Relaxed structures: VPtS2Se2

In VPtS2Se2, every V atom was replaced by Ta or W. Each began in the structure of VPtS2Se2, and the atoms and the lattice relaxed within its symmetry.

VPtS2Se2 (P-3m1), spin-polarized, relaxed in PBE+D3(BJ) (GPAW):
{"group": "P-3m1", "cell": {"a": 3.496, "c": 10.527}, "sites": [["Pt", "1a", 0, 0, 0], ["S", "2d", "1/3", "2/3", 0.1198], ["Se", "2d", "1/3", "2/3", 0.6416], ["V", "1b", 0, 0, 0.5]]}

TaPtS2Se2 (P-3m1), held on the lattice of VPtS2Se2, relaxed in PBE+D3(BJ) (GPAW):
{"group": "P-3m1", "cell": {"a": 3.496, "c": 10.527}, "sites": [["Pt", "1a", 0, 0, 0], ["S", "2d", "1/3", "2/3", 0.1184], ["Se", "2d", "1/3", "2/3", 0.655], ["Ta", "1b", 0, 0, 0.5]]}
